Ba2MgS3 (P-3m1)

This crystal was built from Sr2MgS3 (P-3m1) by replacing Sr by Ba.

We optimised the atoms and lattice with plane-wave HSE06 in our DFT code, keeping the symmetry. For comparison we relaxed it with r2SCAN (our DFT code), the hybrid r2SCAN0+SOC (our DFT code) and the machine-learned potential PET-OMat-S.

Computing times, on virtual CPUs of a shared AMD EPYC server
Method | k-points | One run
HSE06 (our DFT code) | 7×7×3 | 38 s on 2 CPUs
r2SCAN (our DFT code) | 7×7×3 | 16 s on 1 CPU
SCAN (GPAW) | 7×7×3 | not given
mBEEF (VASP) | 7×7×3 | not given
r2SCAN0+SOC (our DFT code) | 4×4×2 | 3.9 min on 2 CPUs
HSE06+BSE (VASP) | 7×7×3 | not given
PET-OMat-S | n/a | under 1 s on 1 CPU
One run is the wall time to compute the 6-atom cell from scratch, at fixed geometry with those k-points, plus any analysis of its bands, orbitals and charges, which differs between methods. Semilocal runs correct the energies, forces and stresses of r2SCAN0+SOC (our DFT code) for a coarse k-mesh, and a single run's time leaves them out. The time of a method with +BSE in its name includes its semilocal bands and screening, but not the run whose gap it borrows.

The formation energy's elemental references include the S8 molecule. r2SCAN0 is a global hybrid on r2SCAN. r2SCAN0 typically makes a semiconductor's gap 0.7 eV too wide.

The crystal is trigonal (P-3m1). Its primitive cell in POSCAR format:
Ba2MgS3
1.0
4.2418 0 0
-2.1209 3.6735 0
0 0 10.4616
Mg S Ba
1 3 2
Direct
0 0 0
0 0 0.5
0.3333 0.6667 0.8718
0.6667 0.3333 0.1282
0.3333 0.6667 0.3135
0.6667 0.3333 0.6865

Ba has 6 S at 3.12 to 3.13 Å; Mg has 6 S at 2.79 Å.

Band gap (eV): HSE06 gives 2.94, r2SCAN gives 2.40, r2SCAN0+SOC gives 3.82
Formation energy (eV/atom): HSE06 gives −1.944, r2SCAN gives −2.062, PET-OMat-S gives −1.745
Volume per atom (Å³): HSE06 gives 27.17, r2SCAN gives 27.40, r2SCAN0+SOC gives 27.20, PET-OMat-S gives 27.80
Bulk modulus (GPa): PET-OMat-S gives 48
Harmonic-mean electron mass (m_e): r2SCAN gives 0.460
Harmonic-mean hole mass (m_e): r2SCAN gives 0.59
Shear modulus (GPa): PET-OMat-S gives 19
Debye temperature from elasticity (K): PET-OMat-S gives 244
Highest TO phonon at Γ (cm⁻¹): HSE06 gives 296, r2SCAN gives 295, PET-OMat-S gives 280

In HSE06 the gap is indirect. Excitons were added by the Bethe-Salpeter equation (HSE06+BSE, in VASP), on r2SCAN bands moved rigidly to the gap of HSE06. The equation's k-mesh and limited bands can put its refractive index 5% off, or 10% near the absorption edge. HSE06's gap is often 1 to 3 eV too narrow in a wide-gap crystal, and about 1 eV in a thin film, which puts the excitons too low by as much, and an index up to 15% too high. In HSE06+BSE, the mean refractive index at 589 nm is 2.54.

At 0 K, HSE06 finds no imaginary vibration at the zone centre.